Tetragonal HgVF6 from first principles

The starting structure is that of AgNbF6 (P42/mcm), with Nb replaced by V, and Ag replaced by Hg.

VASP relaxed the atoms and the lattice in PBE+U, with PBE PAW potentials (F, V_pv, Hg), a 520 eV cutoff, Gaussian smearing of 0.05 eV, U = 3.25 eV on V d and 5×5×3 k-points along the computed cell's own vectors. r2SCAN was run once at that geometry, with no U, from the same starting spins. The spins are collinear and spin–orbit coupling is left out, so no moment has an orbital part. An atom's moment is the part within a sphere round it, so the atoms' moments needn't add up to the cell's. In a test, such moments on V to Ni lay typically 0.2 to 0.4 μB from measured ordered moments. In a test, a search of spin orders like the one below ended with antiparallel spins for three in four known antiferromagnets, and with parallel ones for seven in eight ferromagnets.

Computing times, on virtual CPUs of a shared server
Method | k-points | Work | Runs | Total CPU time
PBE+U (VASP) | 5×5×3 | 1 cell of 16 atoms, relaxed | 5 | 45 min
r2SCAN (VASP) | 5×5×3 | 1 cell of 16 atoms, fixed geometry | 1 | 32 min
A total includes any relaxation, mostly from another method's geometry, and further runs for band edges, spin states, other properties or references, whose cells and meshes can differ.

A machine-learned potential finds that the relaxed structure, once disturbed, distorts and gains about 16 meV per atom or more. The PBE+U formation energy is against the pure elements, each relaxed by the same method but with no U on V. It includes the fitted corrections of Wang et al. (2021) that the Materials Project uses: −0.462 eV for each F and −1.700 eV for each V. In a test on known compounds, such values lay typically 0.05 eV per atom from measured enthalpies, and over 0.18 in one case of ten. It doesn't show whether the crystal is stable against other compounds.

The crystal is tetragonal (P42/mcm). Its 16-atom cell in extended XYZ format, in Å:
16
Lattice="4.921 0 0 0 4.921 0 0 0 8.8089" pbc="T T T"
F 0.965 3.956 3.122
F 3.956 0.965 3.122
F 3.956 3.956 1.283
F 0.965 0.965 1.283
F 1.35 3.571 0
F 3.571 3.571 4.404
F 1.35 1.35 4.404
F 3.571 1.35 0
F 0.965 0.965 7.526
F 0.965 3.956 5.687
F 3.956 0.965 5.687
F 3.956 3.956 7.526
V 0 0 4.404
V 0 0 0
Hg 2.461 2.461 2.202
Hg 2.461 2.461 6.607

Spin moments in μB, in the same order of atoms:
PBE+U: −0.01 −0.01 −0.01 −0.01 0.00 0.00 0.00 0.00 −0.01 −0.01 −0.01 −0.01 0.99 0.99 0.00 0.00
r2SCAN: −0.01 −0.01 −0.01 −0.01 0.00 0.00 0.00 0.00 −0.01 −0.01 −0.01 −0.01 0.96 0.96 0.01 0.01

Property | Method and value
Net spin moment of the 16-atom cell | PBE+U gives 2.00 μB, r2SCAN gives 2.00 μB
Formation energy | PBE+U gives −2.502 eV/atom
Volume | PBE+U gives 13.33 Å³ per atom

In PBE+U the state given has parallel spins, and a gap at the computed k-points. Its spins started with sizes of 3 μB on V. The crystal was first relaxed from a start with parallel spins, and one other pattern of signs was then tried at that geometry. The first state is the one given. The other had antiparallel spins that cancel, and lay within 1 meV per atom of V of it, above or below. So small a difference leaves the true order open. The relaxation kept the symmetry of the atoms and their starting spins. Any distortions of under 0.02 Å were then averaged out.